HfRu3C (Pm-3m)

The starting structure is a calculated one from the Open Quantum Materials Database.

We optimised the atoms and lattice with plane-wave r2SCAN in VASP, keeping the symmetry. For comparison we relaxed it with the hybrid HSE06 (VASP) and PBEsol (VASP).

Computing times, on virtual CPUs of a shared Intel Xeon server
Method | k-points | One run
r2SCAN (VASP) | 9×9×9 | not given
r2SCAN (GPAW) | 9×9×9 | 2.1 min on 2 CPUs
PBEsol (VASP) | 9×9×9 | not given
MS0 (VASP) | 9×9×9 | not given
LAK (VASP) | 9×9×9 | not given
HSE06 (VASP) | 8×8×8 | not given
RPA@r2SCAN (VASP) | n/a | not given
PBEsol+DMFT (w2dynamics) | 16×16×16 | not given
One run is the wall time to compute the 5-atom cell from scratch, at fixed geometry with those k-points, plus any analysis of its bands, orbitals and charges, which differs between methods. HSE06 (VASP) takes its exact exchange from every second k-point along each axis. The RPA's time for a cell covers about twenty starts of its program, on the primitive cell and several k-meshes, which count as one run. DMFT's k-points and times are for primitive cells, which can have fewer atoms, and one run covers its bands and all the iterations of its loop.

The formation energy's elemental references include diamond-cubic C. HSE06 tends to make a metal's bands too wide and its moments too large, so a GGA is often nearer to measurement. The density of states is a broadened average over interpolated bands, and can be 20% or more from the value at the Fermi level itself.

Property | Method and value
Formation energy (eV/atom) | r2SCAN gives −0.435, HSE06 gives −0.573, PBEsol gives −0.403
Volume per atom (Å³) | r2SCAN gives 13.38, HSE06 gives 13.14, PBEsol gives 13.15
Bulk modulus (GPa) | r2SCAN gives 287, PBEsol gives 294
Density of states at E_F (states/eV per atom) | r2SCAN gives 0.27, HSE06 gives 0.18, PBEsol gives 0.28
Shear modulus (GPa) | r2SCAN gives 175, PBEsol gives 181
Debye temperature from elasticity (K) | r2SCAN gives 526, PBEsol gives 533

It has no band gap in r2SCAN, and the states at the Fermi level are mainly Ru d. It has none in HSE06 either. The machine-learned potential SevenNet-l3i5 disagrees on the shear modulus, giving 78 GPa. Dynamical mean-field theory (PBEsol+DMFT in w2dynamics; U = 4.7 eV and J = 0.62 eV on Ru d) describes the paramagnet at 600 K. Such results depend on U and J. The paramagnet is a Fermi liquid. It has a mass enhancement of 1.2 and no large unscreened d moment.

At 0 K, PBEsol finds no imaginary vibration at the zone centre, though the machine-learned potential SevenNet-l3i5 finds it unstable, with imaginary vibration in a supercell of 40 atoms (down to 142i cm⁻¹). The RPA's numerical error is about 5 meV per atom in a crystal with a clear gap and 15 in one without, or at times three times that, so it doesn't resolve smaller differences. In RPA@r2SCAN (VASP), at the r2SCAN geometry, this crystal's formation energy from the elements is −0.374 eV/atom.

{"space_group": "Pm-3m (No. 221)", "abc_angstrom": [4.059, 4.059, 4.059], "angles": [90, 90, 90], "sites": [["C", "1b", 0.5, 0.5, 0.5], ["Ru", "3c", 0, 0.5, 0.5], ["Hf", "1a", 0, 0, 0]]}